Relaxed structures: Tl2SiF6

Biaxial strain was applied to Tl2SiF6 in the (111) plane. Positive strain is tensile. Indices refer to the conventional cell of the ordered crystal (Fm-3m). The atoms and the rest of the lattice relaxed, so that the only stress is the imposed one.

Tl2SiF6 (Fm-3m), relaxed in rev-vdW-DF2 (CP2K):
{"group": "Fm-3m", "cell": {"a": 8.521}, "sites": [["F", "24e", 0, 0, 0.2018], ["Si", "4a", 0, 0, 0], ["Tl", "8c", 0.25, 0.25, 0.25]]}

Tl2SiF6 (Fm-3m), -1% biaxial strain in the (111) plane, relaxed in PBEsol (Quantum ESPRESSO):
{"group": "R-3m", "cell": {"a": 5.887, "c": 14.757}, "sites": [["F", "18h", 0.0603, 0.5301, 0.7333], ["Si", "3a", 0, 0, 0], ["Tl", "6c", 0, 0, 0.2484]]}

Tl2SiF6 (Fm-3m), -1% biaxial strain in the (111) plane, relaxed in rev-vdW-DF2 (CP2K):
{"group": "R-3m", "cell": {"a": 5.965, "c": 14.868}, "sites": [["F", "18h", 0.0617, 0.5308, 0.7336], ["Si", "3a", 0, 0, 0], ["Tl", "6c", 0, 0, 0.2486]]}

Tl2SiF6 (Fm-3m), -2% biaxial strain in the (111) plane, relaxed in PBEsol (Quantum ESPRESSO):
{"group": "R-3m", "cell": {"a": 5.828, "c": 14.946}, "sites": [["F", "18h", 0.0575, 0.5288, 0.7325], ["Si", "3a", 0, 0, 0], ["Tl", "6c", 0, 0, 0.2468]]}

Tl2SiF6 (Fm-3m), -2% biaxial strain in the (111) plane, relaxed in rev-vdW-DF2 (CP2K):
{"group": "R-3m", "cell": {"a": 5.905, "c": 14.99}, "sites": [["F", "18h", 0.0592, 0.5296, 0.7331], ["Si", "3a", 0, 0, 0], ["Tl", "6c", 0, 0, 0.247]]}

Tl2SiF6 (Fm-3m), -3% biaxial strain in the (111) plane, relaxed in PBEsol (Quantum ESPRESSO):
{"group": "R-3m", "cell": {"a": 5.768, "c": 15.152}, "sites": [["F", "18h", 0.0547, 0.5274, 0.7316], ["Si", "3a", 0, 0, 0], ["Tl", "6c", 0, 0, 0.245]]}

Tl2SiF6 (Fm-3m), -3% biaxial strain in the (111) plane, relaxed in rev-vdW-DF2 (CP2K):
{"group": "R-3m", "cell": {"a": 5.845, "c": 15.24}, "sites": [["F", "18h", 0.0562, 0.5281, 0.7319], ["Si", "3a", 0, 0, 0], ["Tl", "6c", 0, 0, 0.2448]]}

Tl2SiF6 (Fm-3m), -3% biaxial strain in the (111) plane, other dimensions held, relaxed in PBEsol (Quantum ESPRESSO):
{"group": "R-3m", "cell": {"a": 5.768, "c": 14.566}, "sites": [["F", "18h", 0.055, 0.5275, 0.7341], ["Si", "3a", 0, 0, 0], ["Tl", "6c", 0, 0, 0.2473]]}

Tl2SiF6 (Fm-3m), -3% biaxial strain in the (111) plane, other dimensions held, relaxed in rev-vdW-DF2 (CP2K):
{"group": "R-3m", "cell": {"a": 5.845, "c": 14.759}, "sites": [["F", "18h", 0.0567, 0.5283, 0.7339], ["Si", "3a", 0, 0, 0], ["Tl", "6c", 0, 0, 0.2472]]}
